Relaxed structures: IrCuAl2

In IrCuAl2, every Ir atom was replaced by Ag or Pt. Each began in the structure of IrCuAl2, and the atoms and the lattice relaxed within its symmetry.

AgCuAl2 (Cmme), relaxed in PBEsol (our DFT code):
{"group": "Cmme", "cell": {"a": 5.694, "b": 7.706, "c": 5.363}, "sites": [["Ag", "4g", 0, 0.25, 0.739], ["Al", "4b", 0.25, 0, 0.5], ["Al", "4g", 0, 0.25, 0.22], ["Cu", "4a", 0.25, 0, 0]]}

AgCuAl2 (Cmme), relaxed in r2SCAN+SOC (our DFT code):
{"group": "Cmme", "cell": {"a": 5.717, "b": 7.732, "c": 5.362}, "sites": [["Ag", "4g", 0, 0.25, 0.7407], ["Al", "4b", 0.25, 0, 0.5], ["Al", "4g", 0, 0.25, 0.2235], ["Cu", "4a", 0.25, 0, 0]]}

AgCuAl2 (Cmme), relaxed in LDA (SIESTA):
{"group": "Cmme", "cell": {"a": 5.605, "b": 7.636, "c": 5.334}, "sites": [["Ag", "4g", 0, 0.25, 0.7401], ["Al", "4b", 0.25, 0, 0.5], ["Al", "4g", 0, 0.25, 0.2204], ["Cu", "4a", 0.25, 0, 0]]}

PtCuAl2 (Cmme), relaxed in r2SCAN+SOC (our DFT code):
{"group": "Cmme", "cell": {"a": 5.414, "b": 7.664, "c": 5.29}, "sites": [["Al", "4b", 0.25, 0, 0.5], ["Al", "4g", 0, 0.25, 0.203], ["Cu", "4a", 0.25, 0, 0], ["Pt", "4g", 0, 0.25, 0.7187]]}

PtCuAl2 (Cmme), relaxed in LDA (SIESTA):
{"group": "Cmme", "cell": {"a": 5.361, "b": 7.596, "c": 5.249}, "sites": [["Al", "4b", 0.25, 0, 0.5], ["Al", "4g", 0, 0.25, 0.2024], ["Cu", "4a", 0.25, 0, 0], ["Pt", "4g", 0, 0.25, 0.7187]]}

AgCuAl2 (Cmme), held on the lattice of IrCuAl2, relaxed in r2SCAN (our DFT code):
{"group": "Cmme", "cell": {"a": 5.069, "b": 8.055, "c": 5.206}, "sites": [["Ag", "4g", 0, 0.25, 0.7295], ["Al", "4b", 0.25, 0, 0.5], ["Al", "4g", 0, 0.25, 0.2126], ["Cu", "4a", 0.25, 0, 0]]}

AgCuAl2 (Cmme), held on the lattice of IrCuAl2, relaxed in PBEsol (our DFT code):
{"group": "Cmme", "cell": {"a": 5.063, "b": 8.042, "c": 5.201}, "sites": [["Ag", "4g", 0, 0.25, 0.7278], ["Al", "4b", 0.25, 0, 0.5], ["Al", "4g", 0, 0.25, 0.2101], ["Cu", "4a", 0.25, 0, 0]]}

AgCuAl2 (Cmme), held on the lattice of IrCuAl2, relaxed in r2SCAN+SOC (our DFT code):
{"group": "Cmme", "cell": {"a": 5.068, "b": 8.051, "c": 5.208}, "sites": [["Ag", "4g", 0, 0.25, 0.7296], ["Al", "4b", 0.25, 0, 0.5], ["Al", "4g", 0, 0.25, 0.2126], ["Cu", "4a", 0.25, 0, 0]]}

AgCuAl2 (Cmme), held on the lattice of IrCuAl2, relaxed in LDA (SIESTA):
{"group": "Cmme", "cell": {"a": 5.023, "b": 7.984, "c": 5.161}, "sites": [["Ag", "4g", 0, 0.25, 0.7296], ["Al", "4b", 0.25, 0, 0.5], ["Al", "4g", 0, 0.25, 0.2121], ["Cu", "4a", 0.25, 0, 0]]}
